Relaxed structures: ScTlS2

Films of ScTlS2 with (11-20) faces were cut to different thicknesses. Each has the bulk's composition, and bare surfaces. Indices refer to the conventional cell of the ordered crystal (P63/mmc). The in-plane lattice was held at the bulk's, and all atoms relaxed.

The (11-20) surface of ScTlS2 (P63/mmc), 3.7 Å film, relaxed in r2SCAN:
16
Lattice="14.9599 0 0 0 6.5568 0 0 0 14.8642" pbc="T T F"
Tl 3.74 0.612 6.296
Tl 11.22 5.944 6.296
S 8.972 1.552 6.4
S 13.467 1.552 6.4
S 1.493 5.005 6.4
S 5.987 5.005 6.4
Sc 0 3.278 7.298
Sc 7.48 3.278 7.298
Sc 0 0 7.566
Sc 7.48 0 7.566
S 1.493 1.727 8.465
S 5.987 1.727 8.465
S 8.972 4.83 8.465
S 13.467 4.83 8.465
Tl 11.22 2.666 8.568
Tl 3.74 3.891 8.568

The (11-20) surface of ScTlS2 (P63/mmc), 3.7 Å film, relaxed in PBEsol:
16
Lattice="14.7351 0 0 0 6.4576 0 0 0 14.8642" pbc="T T F"
Tl 3.684 0.655 6.354
S 8.862 1.499 6.413
S 13.241 1.499 6.413
S 1.494 4.959 6.413
S 5.874 4.959 6.413
Tl 11.051 5.803 6.354
Sc 0 3.229 7.256
Sc 7.368 3.229 7.256
Sc 0 0 7.608
Sc 7.368 0 7.608
S 1.494 1.73 8.451
S 5.874 1.73 8.451
Tl 11.051 2.574 8.51
Tl 3.684 3.884 8.51
S 8.862 4.727 8.451
S 13.241 4.727 8.451

The (11-20) surface of ScTlS2 (P63/mmc), 5.6 Å film, relaxed in r2SCAN:
24
Lattice="14.9599 0 0 0 6.5568 0 0 0 16.7283" pbc="T T F"
Tl 3.74 0.391 5.912
Tl 11.22 6.166 5.912
S 8.819 1.267 6.417
S 13.621 1.267 6.417
S 1.339 5.289 6.417
S 6.141 5.289 6.417
Sc 0 3.278 6.761
Sc 7.48 3.278 6.761
Sc 0 0 8.364
Sc 7.48 0 8.364
S 1.505 2.103 8.364
S 5.975 2.103 8.364
Tl 11.22 2.294 8.364
Tl 3.74 4.263 8.364
S 8.985 4.454 8.364
S 13.455 4.454 8.364
Sc 0 3.278 9.968
Sc 7.48 3.278 9.968
S 8.819 1.267 10.312
S 13.621 1.267 10.312
S 1.339 5.289 10.312
S 6.141 5.289 10.312
Tl 3.74 0.391 10.816
Tl 11.22 6.166 10.816

The (11-20) surface of ScTlS2 (P63/mmc), 5.6 Å film, relaxed in PBEsol:
24
Lattice="14.7351 0 0 0 6.4576 0 0 0 16.7283" pbc="T T F"
Tl 3.684 0.447 6.029
Tl 11.051 6.01 6.029
S 8.702 1.231 6.445
S 13.401 1.231 6.445
S 1.334 5.227 6.445
S 6.033 5.227 6.445
Sc 0 3.229 6.77
Sc 7.368 3.229 6.77
Sc 0 0 8.364
Sc 7.368 0 8.364
S 1.507 2.082 8.364
S 5.861 2.082 8.364
Tl 11.051 2.242 8.364
Tl 3.684 4.216 8.364
S 8.874 4.375 8.364
S 13.228 4.375 8.364
Sc 0 3.229 9.958
Sc 7.368 3.229 9.958
S 8.702 1.231 10.283
S 13.401 1.231 10.283
S 1.334 5.227 10.283
S 6.033 5.227 10.283
Tl 3.684 0.447 10.699
Tl 11.051 6.01 10.699

The (11-20) surface of ScTlS2 (P63/mmc), 7.5 Å film, relaxed in r2SCAN:
32
Lattice="14.9599 0 0 0 6.5568 0 0 0 18.5925" pbc="T T F"
Tl 3.74 0.563 6.091
Tl 11.22 5.994 6.091
S 8.844 1.287 6.377
S 13.596 1.287 6.377
S 1.364 5.269 6.377
S 6.116 5.269 6.377
Sc 0 3.278 6.895
Sc 7.48 3.278 6.895
Sc 0 0 8.111
Sc 7.48 0 8.111
Tl 11.22 2.347 8.2
Tl 3.74 4.21 8.2
S 1.463 2.097 8.416
S 6.017 2.097 8.416
S 8.942 4.46 8.416
S 13.497 4.46 8.416
S 8.942 1.181 10.177
S 13.497 1.181 10.177
S 1.463 5.376 10.177
S 6.017 5.376 10.177
Tl 3.74 0.932 10.393
Tl 11.22 5.625 10.393
Sc 0 3.278 10.482
Sc 7.48 3.278 10.482
Sc 0 0 11.698
Sc 7.48 0 11.698
S 1.364 1.991 12.215
S 6.116 1.991 12.215
S 8.844 4.566 12.215
S 13.596 4.566 12.215
Tl 11.22 2.716 12.502
Tl 3.74 3.841 12.502

The (11-20) surface of ScTlS2 (P63/mmc), 7.5 Å film, relaxed in PBEsol:
32
Lattice="14.7351 0 0 0 6.4576 0 0 0 18.5925" pbc="T T F"
Tl 3.684 0.623 6.247
Tl 11.051 5.835 6.247
S 8.734 1.253 6.428
S 13.368 1.253 6.428
S 1.367 5.205 6.428
S 6.001 5.205 6.428
Sc 0 3.229 6.907
Sc 7.368 3.229 6.907
Sc 0 0 8.151
Sc 7.368 0 8.151
Tl 11.051 2.292 8.209
Tl 3.684 4.166 8.209
S 1.46 2.079 8.432
S 5.907 2.079 8.432
S 8.828 4.378 8.432
S 13.275 4.378 8.432
S 8.828 1.149 10.16
S 13.275 1.149 10.16
S 1.46 5.308 10.16
S 5.907 5.308 10.16
Tl 3.684 0.937 10.383
Sc 0 3.229 10.441
Sc 7.368 3.229 10.441
Tl 11.051 5.521 10.383
Sc 0 0 11.685
Sc 7.368 0 11.685
S 1.367 1.976 12.165
S 6.001 1.976 12.165
S 8.734 4.481 12.165
S 13.368 4.481 12.165
Tl 11.051 2.606 12.346
Tl 3.684 3.851 12.346

The (11-20) surface of ScTlS2 (P63/mmc), 9.3 Å film, relaxed in r2SCAN:
40
Lattice="14.9599 0 0 0 6.5568 0 0 0 20.4566" pbc="T T F"
Tl 3.74 0.454 5.894
Tl 11.22 6.102 5.894
S 8.851 1.277 6.388
S 13.588 1.277 6.388
S 1.371 5.28 6.388
S 6.108 5.28 6.388
Sc 0 3.278 6.802
Sc 7.48 3.278 6.802
Sc 0 0 8.244
Sc 7.48 0 8.244
Tl 11.22 2.255 8.281
Tl 3.74 4.302 8.281
S 1.474 2.134 8.365
S 6.006 2.134 8.365
S 8.954 4.423 8.365
S 13.486 4.423 8.365
Tl 3.74 0.921 10.228
S 8.837 1.096 10.228
S 13.603 1.096 10.228
Sc 0 3.278 10.228
Sc 7.48 3.278 10.228
S 1.357 5.461 10.228
S 6.123 5.461 10.228
Tl 11.22 5.636 10.228
S 1.474 2.134 12.092
S 6.006 2.134 12.092
S 8.954 4.423 12.092
S 13.486 4.423 12.092
Sc 0 0 12.212
Sc 7.48 0 12.212
Tl 11.22 2.255 12.175
Tl 3.74 4.302 12.175
Sc 0 3.278 13.654
Sc 7.48 3.278 13.654
S 8.851 1.277 14.069
S 13.588 1.277 14.069
S 1.371 5.28 14.069
S 6.108 5.28 14.069
Tl 3.74 0.454 14.563
Tl 11.22 6.102 14.563

The (11-20) surface of ScTlS2 (P63/mmc), 9.3 Å film, relaxed in PBEsol:
40
Lattice="14.7351 0 0 0 6.4576 0 0 0 20.4566" pbc="T T F"
Tl 3.684 0.52 6.066
Tl 11.051 5.937 6.066
S 8.735 1.244 6.444
S 13.368 1.244 6.444
S 1.367 5.214 6.444
S 6.001 5.214 6.444
Sc 0 3.229 6.837
Sc 7.368 3.229 6.837
Sc 0 0 8.276
Sc 7.368 0 8.276
Tl 11.051 2.207 8.314
Tl 3.684 4.251 8.314
S 1.476 2.108 8.394
S 5.891 2.108 8.394
S 8.844 4.35 8.394
S 13.259 4.35 8.394
Tl 3.684 0.917 10.228
S 8.729 1.074 10.228
S 13.374 1.074 10.228
Sc 0 3.229 10.228
Sc 7.368 3.229 10.228
S 1.361 5.384 10.228
S 6.006 5.384 10.228
Tl 11.051 5.54 10.228
S 1.476 2.108 12.062
S 5.891 2.108 12.062
Tl 11.051 2.207 12.143
Tl 3.684 4.251 12.143
S 8.844 4.35 12.062
S 13.259 4.35 12.062
Sc 0 0 12.18
Sc 7.368 0 12.18
Sc 0 3.229 13.62
Sc 7.368 3.229 13.62
S 8.735 1.244 14.012
S 13.368 1.244 14.012
S 1.367 5.214 14.012
S 6.001 5.214 14.012
Tl 3.684 0.52 14.391
Tl 11.051 5.937 14.391
